Relaxed structures: MoSnS4

In MoSnS4, one Sn atom in 4 was replaced by Sb, Ta or Bi. All runs used one cell of 24 atoms, in which the atoms and the lattice relaxed.

Sb substituting for Sn in MoSnS4 (P-6m2), 1 in 4, relaxed in r2SCAN+D3(BJ) (VASP):
{"group": "P-6m2", "cell": {"a": 6.743, "c": 12.246}, "sites": [["Mo", "1c", "1/3", "2/3", 0], ["Mo", "3j", 0.3333, 0.1666, 0], ["S", "2g", 0, 0, 0.122], ["S", "2h", "1/3", "2/3", 0.3675], ["S", "6n", 0.0001, 0.5001, 0.1221], ["S", "6n", 0.3394, 0.1697, 0.3647], ["Sb", "1b", 0, 0, 0.5], ["Sn", "3k", 0.5003, 0.0007, 0.5]]}

Sb substituting for Sn in MoSnS4 (P-6m2), 1 in 4, relaxed in PBE+D3(BJ) (VASP):
{"group": "P-6m2", "cell": {"a": 6.722, "c": 11.972}, "sites": [["Mo", "1c", "1/3", "2/3", 0], ["Mo", "3j", 0.3332, 0.1666, 0], ["S", "2g", 0, 0, 0.1253], ["S", "2h", "1/3", "2/3", 0.3627], ["S", "6n", 0.0002, 0.5001, 0.1254], ["S", "6n", 0.3387, 0.1693, 0.36], ["Sb", "1b", 0, 0, 0.5], ["Sn", "3k", 0.5002, 0.0005, 0.5]]}

Sb substituting for Sn in MoSnS4 (P-6m2), 1 in 4, relaxed in LDA (SIESTA):
{"group": "P-6m2", "cell": {"a": 6.698, "c": 11.698}, "sites": [["Mo", "1c", "1/3", "2/3", 0], ["Mo", "3j", 0.3331, 0.1666, 0], ["S", "2g", 0, 0, 0.1276], ["S", "2h", "1/3", "2/3", 0.3587], ["S", "6n", 0.0003, 0.5001, 0.1277], ["S", "6n", 0.34, 0.17, 0.3555], ["Sb", "1b", 0, 0, 0.5], ["Sn", "3k", 0.5003, 0.0006, 0.5]]}

Ta substituting for Sn in MoSnS4 (P-6m2), 1 in 4, relaxed in r2SCAN+D3(BJ) (VASP):
{"group": "P-6m2", "cell": {"a": 6.704, "c": 12.229}, "sites": [["Mo", "1c", "1/3", "2/3", 0], ["Mo", "3j", 0.3334, 0.1667, 0], ["S", "2g", 0, 0, 0.1225], ["S", "2h", "1/3", "2/3", 0.3663], ["S", "6n", 0.3149, 0.1574, 0.3681], ["S", "6n", 0.5, 0.0001, 0.1227], ["Sn", "3k", 0.5008, 0.0015, 0.5], ["Ta", "1b", 0, 0, 0.5]]}

Ta substituting for Sn in MoSnS4 (P-6m2), 1 in 4, relaxed in PBE+D3(BJ) (VASP):
{"group": "P-6m2", "cell": {"a": 6.68, "c": 11.944}, "sites": [["Mo", "1c", "1/3", "2/3", 0], ["Mo", "3j", 0.3334, 0.1667, 0], ["S", "2g", 0, 0, 0.1259], ["S", "2h", "1/3", "2/3", 0.361], ["S", "6n", 0.3132, 0.1566, 0.3634], ["S", "6n", 0.5, 0.0001, 0.1261], ["Sn", "3k", 0.5006, 0.0012, 0.5], ["Ta", "1b", 0, 0, 0.5]]}

Ta substituting for Sn in MoSnS4 (P-6m2), 1 in 4, relaxed in LDA (SIESTA):
{"group": "P-6m2", "cell": {"a": 6.643, "c": 11.719}, "sites": [["Mo", "1c", "1/3", "2/3", 0], ["Mo", "3j", 0.3334, 0.1667, 0], ["S", "2g", 0, 0, 0.1278], ["S", "2h", "1/3", "2/3", 0.3567], ["S", "6n", 0.3098, 0.1549, 0.3602], ["S", "6n", 0.5001, 0.0001, 0.1281], ["Sn", "3k", 0.5006, 0.0012, 0.5], ["Ta", "1b", 0, 0, 0.5]]}

Bi substituting for Sn in MoSnS4 (P-6m2), 1 in 4, relaxed in r2SCAN+D3(BJ) (VASP):
{"group": "P-6m2", "cell": {"a": 6.787, "c": 12.22}, "sites": [["Bi", "1b", 0, 0, 0.5], ["Mo", "1c", "1/3", "2/3", 0], ["Mo", "3j", 0.3333, 0.1666, 0], ["S", "2g", 0, 0, 0.1219], ["S", "2h", "1/3", "2/3", 0.3679], ["S", "6n", 0.0003, 0.5001, 0.1218], ["S", "6n", 0.3487, 0.1743, 0.3626], ["Sn", "3k", 0.5009, 0.0019, 0.5]]}

Bi substituting for Sn in MoSnS4 (P-6m2), 1 in 4, relaxed in LDA (SIESTA):
{"group": "P-6m2", "cell": {"a": 6.728, "c": 11.707}, "sites": [["Bi", "1b", 0, 0, 0.5], ["Mo", "1c", "1/3", "2/3", 0], ["Mo", "3j", 0.3331, 0.1666, 0], ["S", "2g", 0, 0, 0.1272], ["S", "2h", "1/3", "2/3", 0.3594], ["S", "6n", 0.0004, 0.5002, 0.1272], ["S", "6n", 0.3499, 0.1749, 0.3526], ["Sn", "3k", 0.5013, 0.0025, 0.5]]}
